Relaxed structures: Ta2NbVN4

In Ta2NbVN4, one V atom in 4 was replaced by Mn, Fe or Mo. All runs used one cell of 32 atoms, in which the atoms and the lattice relaxed.

Ta2NbVN4 (P-6m2), relaxed in PBEsol+U (VASP):
{"group": "P-6m2", "cell": {"a": 2.896, "c": 11.237}, "sites": [["N", "2i", "2/3", "1/3", 0.1172], ["N", "2i", "2/3", "1/3", 0.3716], ["Nb", "1b", 0, 0, 0.5], ["Ta", "2g", 0, 0, 0.2437], ["V", "1a", 0, 0, 0]]}

Ta2NbVN4 (P-6m2), relaxed in BEEF-vdW (VASP):
{"group": "P-6m2", "cell": {"a": 2.919, "c": 11.35}, "sites": [["N", "2i", "2/3", "1/3", 0.116], ["N", "2i", "2/3", "1/3", 0.3711], ["Nb", "1b", 0, 0, 0.5], ["Ta", "2g", 0, 0, 0.2432], ["V", "1a", 0, 0, 0]]}

Ta2NbVN4 (P-6m2), relaxed in HISS (our DFT code):
{"group": "P-6m2", "cell": {"a": 2.882, "c": 11.17}, "sites": [["N", "2i", "2/3", "1/3", 0.1149], ["N", "2i", "2/3", "1/3", 0.371], ["Nb", "1b", 0, 0, 0.5], ["Ta", "2g", 0, 0, 0.2427], ["V", "1a", 0, 0, 0]]}

Ta2NbVN4 (P-6m2), relaxed in HSE06 (our DFT code):
{"group": "P-6m2", "cell": {"a": 2.89, "c": 11.213}, "sites": [["N", "2i", "2/3", "1/3", 0.1151], ["N", "2i", "2/3", "1/3", 0.3712], ["Nb", "1b", 0, 0, 0.5], ["Ta", "2g", 0, 0, 0.243], ["V", "1a", 0, 0, 0]]}

Mn substituting for V in Ta2NbVN4 (P-6m2), 1 in 4, spin-polarized, relaxed in r2SCAN (our DFT code) (doubtful):
{"group": "P-6m2", "cell": {"a": 5.838, "c": 11.265}, "sites": [["Mn", "1e", "2/3", "1/3", 0], ["N", "2g", 0, 0, 0.1171], ["N", "2g", 0, 0, 0.3719], ["N", "6n", 0.0118, 0.5059, 0.1204], ["N", "6n", 0.5002, 0.0003, 0.371], ["Nb", "1f", "2/3", "1/3", 0.5], ["Nb", "3k", 0.1664, 0.3328, 0.5], ["Ta", "2i", "2/3", "1/3", 0.2415], ["Ta", "6n", 0.1673, 0.3345, 0.2438], ["V", "3j", 0.171, 0.342, 0]]}

Mn substituting for V in Ta2NbVN4 (P-6m2), 1 in 4, spin-polarized, relaxed in PBEsol (our DFT code) (doubtful):
{"group": "P-6m2", "cell": {"a": 5.79, "c": 11.189}, "sites": [["Mn", "1e", "2/3", "1/3", 0], ["N", "2g", 0, 0, 0.1155], ["N", "2g", 0, 0, 0.372], ["N", "6n", 0.0075, 0.5038, 0.1182], ["N", "6n", 0.5004, 0.0007, 0.3707], ["Nb", "1f", "2/3", "1/3", 0.5], ["Nb", "3k", 0.1665, 0.3331, 0.5], ["Ta", "2i", "2/3", "1/3", 0.2411], ["Ta", "6n", 0.1669, 0.3338, 0.243], ["V", "3j", 0.1681, 0.3362, 0]]}

Mn substituting for V in Ta2NbVN4 (P-6m2), 1 in 4, spin-polarized, relaxed in BEEF-vdW (VASP) (doubtful):
{"group": "P-6m2", "cell": {"a": 5.86, "c": 11.328}, "sites": [["Mn", "1e", "2/3", "1/3", 0], ["N", "2g", 0, 0, 0.1163], ["N", "2g", 0, 0, 0.3724], ["N", "6n", 0.0091, 0.5045, 0.1197], ["N", "6n", 0.5003, 0.0005, 0.3712], ["Nb", "1f", "2/3", "1/3", 0.5], ["Nb", "3k", 0.1665, 0.333, 0.5], ["Ta", "2i", "2/3", "1/3", 0.2414], ["Ta", "6n", 0.167, 0.3341, 0.2434], ["V", "3j", 0.1686, 0.3373, 0]]}

Mn substituting for V in Ta2NbVN4 (P-6m2), 1 in 4, spin-polarized, relaxed in r2SCAN+rVV10 (our DFT code) (doubtful):
{"group": "P-6m2", "cell": {"a": 5.824, "c": 11.247}, "sites": [["Mn", "1e", "2/3", "1/3", 0], ["N", "2g", 0, 0, 0.1168], ["N", "2g", 0, 0, 0.3719], ["N", "6n", 0.0116, 0.5058, 0.1202], ["N", "6n", 0.5002, 0.0003, 0.371], ["Nb", "1f", "2/3", "1/3", 0.5], ["Nb", "3k", 0.1664, 0.3328, 0.5], ["Ta", "2i", "2/3", "1/3", 0.2414], ["Ta", "6n", 0.1673, 0.3345, 0.2437], ["V", "3j", 0.1707, 0.3415, 0]]}

Fe substituting for V in Ta2NbVN4 (P-6m2), 1 in 4, spin-polarized, relaxed in r2SCAN (our DFT code):
{"group": "P-6m2", "cell": {"a": 5.828, "c": 11.251}, "sites": [["Fe", "1e", "2/3", "1/3", 0], ["N", "2g", 0, 0, 0.1157], ["N", "2g", 0, 0, 0.3714], ["N", "6n", 0.0106, 0.5053, 0.1191], ["N", "6n", 0.5005, 0.001, 0.3706], ["Nb", "1f", "2/3", "1/3", 0.5], ["Nb", "3k", 0.1665, 0.3329, 0.5], ["Ta", "2i", "2/3", "1/3", 0.2403], ["Ta", "6n", 0.1674, 0.3348, 0.2435], ["V", "3j", 0.168, 0.3361, 0]]}

Fe substituting for V in Ta2NbVN4 (P-6m2), 1 in 4, spin-polarized, relaxed in PBEsol (our DFT code):
{"group": "P-6m2", "cell": {"a": 5.794, "c": 11.187}, "sites": [["Fe", "1e", "2/3", "1/3", 0], ["N", "2g", 0, 0, 0.1153], ["N", "2g", 0, 0, 0.3718], ["N", "6n", 0.0108, 0.5054, 0.1185], ["N", "6n", 0.5006, 0.0012, 0.3708], ["Nb", "1f", "2/3", "1/3", 0.5], ["Nb", "3k", 0.1665, 0.333, 0.5], ["Ta", "2i", "2/3", "1/3", 0.2399], ["Ta", "6n", 0.1673, 0.3345, 0.2434], ["V", "3j", 0.1683, 0.3367, 0]]}

Fe substituting for V in Ta2NbVN4 (P-6m2), 1 in 4, spin-polarized, relaxed in BEEF-vdW (VASP):
{"group": "P-6m2", "cell": {"a": 5.859, "c": 11.322}, "sites": [["Fe", "1e", "2/3", "1/3", 0], ["N", "2g", 0, 0, 0.116], ["N", "2g", 0, 0, 0.372], ["N", "6n", 0.0111, 0.5056, 0.1194], ["N", "6n", 0.5005, 0.0011, 0.3711], ["Nb", "1f", "2/3", "1/3", 0.5], ["Nb", "3k", 0.1665, 0.333, 0.5], ["Ta", "2i", "2/3", "1/3", 0.2402], ["Ta", "6n", 0.1673, 0.3347, 0.2437], ["V", "3j", 0.1685, 0.337, 0]]}

Fe substituting for V in Ta2NbVN4 (P-6m2), 1 in 4, spin-polarized, relaxed in r2SCAN+rVV10 (our DFT code):
{"group": "P-6m2", "cell": {"a": 5.815, "c": 11.234}, "sites": [["Fe", "1e", "2/3", "1/3", 0], ["N", "2g", 0, 0, 0.1156], ["N", "2g", 0, 0, 0.3713], ["N", "6n", 0.0105, 0.5053, 0.1189], ["N", "6n", 0.5005, 0.001, 0.3706], ["Nb", "1f", "2/3", "1/3", 0.5], ["Nb", "3k", 0.1665, 0.333, 0.5], ["Ta", "2i", "2/3", "1/3", 0.2403], ["Ta", "6n", 0.1674, 0.3348, 0.2435], ["V", "3j", 0.1681, 0.3361, 0]]}

Mo substituting for V in Ta2NbVN4 (P-6m2), 1 in 4, relaxed in r2SCAN (our DFT code):
{"group": "P-6m2", "cell": {"a": 5.817, "c": 11.322}, "sites": [["Mo", "1e", "2/3", "1/3", 0], ["N", "2g", 0, 0, 0.1173], ["N", "2g", 0, 0, 0.3711], ["N", "6n", 0.0003, 0.5002, 0.3713], ["N", "6n", 0.0031, 0.5016, 0.1178], ["Nb", "1f", "2/3", "1/3", 0.5], ["Nb", "3k", 0.1667, 0.3334, 0.5], ["Ta", "2i", "2/3", "1/3", 0.2456], ["Ta", "6n", 0.1663, 0.3326, 0.244], ["V", "3j", 0.1666, 0.3333, 0]]}

Mo substituting for V in Ta2NbVN4 (P-6m2), 1 in 4, relaxed in PBEsol (our DFT code):
{"group": "P-6m2", "cell": {"a": 5.787, "c": 11.262}, "sites": [["Mo", "1e", "2/3", "1/3", 0], ["N", "2g", 0, 0, 0.1169], ["N", "2g", 0, 0, 0.3714], ["N", "6n", 0.0003, 0.5002, 0.3716], ["N", "6n", 0.0033, 0.5017, 0.1175], ["Nb", "1f", "2/3", "1/3", 0.5], ["Nb", "3k", 0.1667, 0.3334, 0.5], ["Ta", "2i", "2/3", "1/3", 0.2456], ["Ta", "6n", 0.1663, 0.3326, 0.244], ["V", "3j", 0.1667, 0.3333, 0]]}

Mo substituting for V in Ta2NbVN4 (P-6m2), 1 in 4, relaxed in PBEsol+U (VASP):
{"group": "P-6m2", "cell": {"a": 5.799, "c": 11.28}, "sites": [["Mo", "1e", "2/3", "1/3", 0], ["N", "2g", 0, 0, 0.1185], ["N", "2g", 0, 0, 0.372], ["N", "6n", 0.0004, 0.5002, 0.3721], ["N", "6n", 0.0013, 0.5007, 0.1187], ["Nb", "1f", "2/3", "1/3", 0.5], ["Nb", "3k", 0.1667, 0.3334, 0.5], ["Ta", "2i", "2/3", "1/3", 0.2463], ["Ta", "6n", 0.1663, 0.3325, 0.2445], ["V", "3j", 0.1665, 0.3329, 0]]}

Mo substituting for V in Ta2NbVN4 (P-6m2), 1 in 4, relaxed in BEEF-vdW (VASP):
{"group": "P-6m2", "cell": {"a": 5.849, "c": 11.396}, "sites": [["Mo", "1e", "2/3", "1/3", 0], ["N", "2g", 0, 0, 0.1176], ["N", "2g", 0, 0, 0.3717], ["N", "6n", 0.0003, 0.5002, 0.3718], ["N", "6n", 0.0031, 0.5016, 0.118], ["Nb", "1f", "2/3", "1/3", 0.5], ["Nb", "3k", 0.1667, 0.3334, 0.5], ["Ta", "2i", "2/3", "1/3", 0.2458], ["Ta", "6n", 0.1663, 0.3326, 0.2442], ["V", "3j", 0.1666, 0.3333, 0]]}

Mo substituting for V in Ta2NbVN4 (P-6m2), 1 in 4, relaxed in r2SCAN+rVV10 (our DFT code):
{"group": "P-6m2", "cell": {"a": 5.804, "c": 11.306}, "sites": [["Mo", "1e", "2/3", "1/3", 0], ["N", "2g", 0, 0, 0.1172], ["N", "2g", 0, 0, 0.3711], ["N", "6n", 0.0003, 0.5002, 0.3713], ["N", "6n", 0.0032, 0.5016, 0.1177], ["Nb", "1f", "2/3", "1/3", 0.5], ["Nb", "3k", 0.1667, 0.3334, 0.5], ["Ta", "2i", "2/3", "1/3", 0.2456], ["Ta", "6n", 0.1663, 0.3326, 0.244], ["V", "3j", 0.1666, 0.3333, 0]]}

Mo substituting for V in Ta2NbVN4 (P-6m2), 1 in 4, relaxed in HSE06 (VASP):
{"group": "P-6m2", "cell": {"a": 5.785, "c": 11.259}, "sites": [["Mo", "1e", "2/3", "1/3", 0], ["N", "2g", 0, 0, 0.1166], ["N", "2g", 0, 0, 0.372], ["N", "6n", 0.0004, 0.5002, 0.3721], ["N", "6n", 0.0028, 0.5014, 0.1172], ["Nb", "1f", "2/3", "1/3", 0.5], ["Nb", "3k", 0.1667, 0.3334, 0.5], ["Ta", "2i", "2/3", "1/3", 0.2458], ["Ta", "6n", 0.1663, 0.3326, 0.2441], ["V", "3j", 0.1667, 0.3333, 0]]}
